Orthorhombic ZrTi2V6Mn3 from first principles

This crystal was built from TiV2Mn (Immm) by replacing 33.3% of the Ti by Zr in an ordered pattern.

How was it computed?
r2SCAN: meta-GGA DFT (our DFT code), gave the structure
HSE06: hybrid DFT (our DFT code), relaxed for itself
PBEsol: plane-wave DFT (our DFT code), relaxed for itself

Computing times, on virtual CPUs of a shared AMD EPYC server
Method | k-points | One run
r2SCAN (our DFT code) | 8×8×8 | 2.6 min on 1 CPU
PBEsol (our DFT code) | 8×8×8 | 1.9 min on 1 CPU
r2SCAN (our DFT code, second run) | 8×8×8 | 93 s on 1 CPU
mBEEF (VASP) | 8×8×8 | not given
HSE06 (our DFT code) | 8×8×8 | 67 s on 16 CPUs
One run is the wall time to compute the 12-atom cell from scratch, at fixed geometry with those k-points, plus any analysis of its bands, orbitals and charges, which differs between methods.

The properties listed below are for a state with no moment on Mn. The formation energy's elemental references include antiferromagnetic fcc Mn. HSE06 tends to make a metal's bands too wide and its moments too large, so a GGA is often nearer to measurement. The density of states is a broadened average over interpolated bands, and can be 20% or more from the value at the Fermi level itself.

Where are the atoms?
Orthorhombic, Immm (No. 71), with a = 4.204 Å, b = 8.744 Å, c = 8.924 Å
Zr 2a (0, 0, 0)
Ti 4i (0, 0, 0.337)
V 4h (1/2, 0.239, 0), 8l (0, 0.272, 0.169)
Mn 4j (1/2, 0, 0.173), 2d (0, 1/2, 0)

What does the calculation predict?
Formation energy (eV/atom): r2SCAN gives −0.008, HSE06 gives 0.270, PBEsol gives −0.110
Volume per atom (Å³): r2SCAN gives 13.67, HSE06 gives 13.53, PBEsol gives 13.32
Bulk modulus (GPa): r2SCAN gives 181, PBEsol gives 187
Density of states within 0.4 eV of E_F (states/eV per atom): r2SCAN gives 0.98, HSE06 gives 0.66, PBEsol gives 1.04
Shear modulus (GPa): r2SCAN gives 46, PBEsol gives 51
Debye temperature from elasticity (K): r2SCAN gives 369, PBEsol gives 387

It has no band gap in r2SCAN. It has none in HSE06 either.

What is known of its stability?
At 0 K, PBEsol finds no imaginary vibration at the zone centre. Its r2SCAN energy of mixing from TiV2Mn and ZrV2Mn in the Immm structure is +4 meV/atom.